Relaxed structures: ScSbSeTe2

One point defect at a time was put into strained ScSbSeTe2: Sb-on-Te antisite (next to 3 Sb); Te vacancy (next to 3 Sc). The perfect cell has 35 atoms. Its lattice was held, and the atoms relaxed.

ScSbSeTe2 (R3m), under -1% of biaxial strain in the (0001) plane (on the ordered crystal's own axes), relaxed in PBEsol:
{"group": "R3m", "cell": {"a": 4.016, "c": 29.426}, "sites": [["Sb", "3a", 0, 0, 0.3957], ["Sc", "3a", 0, 0, 0.6067], ["Se", "3a", 0, 0, 0.9917], ["Te", "3a", 0, 0, 0.2168], ["Te", "3a", 0, 0, 0.789]]}

A neutral Sb-on-Te antisite (next to 3 Sb) in ScSbSeTe2 (R3m), under -1% of biaxial strain in the (0001) plane (on the ordered crystal's own axes), 35-atom cell, relaxed in PBEsol:
{"group": "R3", "cell": {"a": 10.624, "c": 29.426}, "sites": [["Sb", "3a", 0, 0, 0.3948], ["Sb", "3a", 0, 0, 0.7964], ["Sb", "9b", 0.049, 0.2393, 0.0617], ["Sb", "9b", 0.1512, 0.712, 0.3998], ["Sc", "3a", 0, 0, 0.6068], ["Sc", "9b", 0.0487, 0.2381, 0.2732], ["Sc", "9b", 0.1417, 0.714, 0.6067], ["Se", "3a", 0, 0, 0.991], ["Se", "9b", 0.0479, 0.239, 0.6572], ["Se", "9b", 0.1459, 0.7169, 0.99], ["Te", "3a", 0, 0, 0.216], ["Te", "9b", 0.0463, 0.2365, 0.4555], ["Te", "9b", 0.0469, 0.2375, 0.8828], ["Te", "9b", 0.1425, 0.7132, 0.216], ["Te", "9b", 0.1447, 0.715, 0.7889]]}

A neutral Te vacancy (next to 3 Sc) in ScSbSeTe2 (R3m), under -1% of biaxial strain in the (0001) plane (on the ordered crystal's own axes), 35-atom cell, relaxed in PBEsol:
{"group": "R3", "cell": {"a": 10.624, "c": 29.426}, "sites": [["Sb", "3a", 0, 0, 0.6811], ["Sb", "9b", 0.0483, 0.2378, 0.3502], ["Sb", "9b", 0.1443, 0.7167, 0.686], ["Sc", "3a", 0, 0, 0.8889], ["Sc", "9b", 0.0518, 0.2638, 0.5627], ["Sc", "9b", 0.138, 0.7077, 0.8911], ["Se", "3a", 0, 0, 0.2759], ["Se", "9b", 0.0575, 0.235, 0.9417], ["Se", "9b", 0.1504, 0.7115, 0.2716], ["Te", "3a", 0, 0, 0.0774], ["Te", "9b", 0.0458, 0.2398, 0.1671], ["Te", "9b", 0.0459, 0.2345, 0.7429], ["Te", "9b", 0.1415, 0.7208, 0.4999], ["Te", "9b", 0.1563, 0.7125, 0.0783]]}
